Relaxed structures: Zr2N2S

A uniaxial stress strained Zr2N2S along [0001]. Positive strain is tensile. The atoms and the rest of the lattice relaxed, so that the only stress is the imposed one.

Zr2N2S (P-3m1), -0.8% uniaxial strain along [0001], relaxed in r2SCAN (VASP):
{"group": "P-3m1", "cell": {"a": 3.626, "c": 6.387}, "sites": [["N", "2d", "1/3", "2/3", 0.6347], ["S", "1a", 0, 0, 0], ["Zr", "2d", "1/3", "2/3", 0.2956]]}

Zr2N2S (P-3m1), -0.8% uniaxial strain along [0001], relaxed in PBEsol (Quantum ESPRESSO):
{"group": "P-3m1", "cell": {"a": 3.599, "c": 6.316}, "sites": [["N", "2d", "1/3", "2/3", 0.6357], ["S", "1a", 0, 0, 0], ["Zr", "2d", "1/3", "2/3", 0.2946]]}

Zr2N2S (P-3m1), -1.6% uniaxial strain along [0001], relaxed in r2SCAN (VASP):
{"group": "P-3m1", "cell": {"a": 3.633, "c": 6.335}, "sites": [["N", "2d", "1/3", "2/3", 0.6353], ["S", "1a", 0, 0, 0], ["Zr", "2d", "1/3", "2/3", 0.2952]]}

Zr2N2S (P-3m1), -1.6% uniaxial strain along [0001], relaxed in PBEsol (Quantum ESPRESSO):
{"group": "P-3m1", "cell": {"a": 3.606, "c": 6.265}, "sites": [["N", "2d", "1/3", "2/3", 0.6364], ["S", "1a", 0, 0, 0], ["Zr", "2d", "1/3", "2/3", 0.2943]]}

Zr2N2S (P-3m1), -2.4% uniaxial strain along [0001], relaxed in r2SCAN (VASP):
{"group": "P-3m1", "cell": {"a": 3.641, "c": 6.284}, "sites": [["N", "2d", "1/3", "2/3", 0.6359], ["S", "1a", 0, 0, 0], ["Zr", "2d", "1/3", "2/3", 0.2949]]}

Zr2N2S (P-3m1), -2.4% uniaxial strain along [0001], relaxed in PBEsol (Quantum ESPRESSO):
{"group": "P-3m1", "cell": {"a": 3.613, "c": 6.214}, "sites": [["N", "2d", "1/3", "2/3", 0.637], ["S", "1a", 0, 0, 0], ["Zr", "2d", "1/3", "2/3", 0.2939]]}

Zr2N2S (P-3m1), -2.4% uniaxial strain along [0001], other dimensions held, relaxed in r2SCAN (VASP):
{"group": "P-3m1", "cell": {"a": 3.619, "c": 6.284}, "sites": [["N", "2d", "1/3", "2/3", 0.6359], ["S", "1a", 0, 0, 0], ["Zr", "2d", "1/3", "2/3", 0.2942]]}

Zr2N2S (P-3m1), -2.4% uniaxial strain along [0001], other dimensions held, relaxed in PBEsol (Quantum ESPRESSO):
{"group": "P-3m1", "cell": {"a": 3.592, "c": 6.214}, "sites": [["N", "2d", "1/3", "2/3", 0.637], ["S", "1a", 0, 0, 0], ["Zr", "2d", "1/3", "2/3", 0.2932]]}
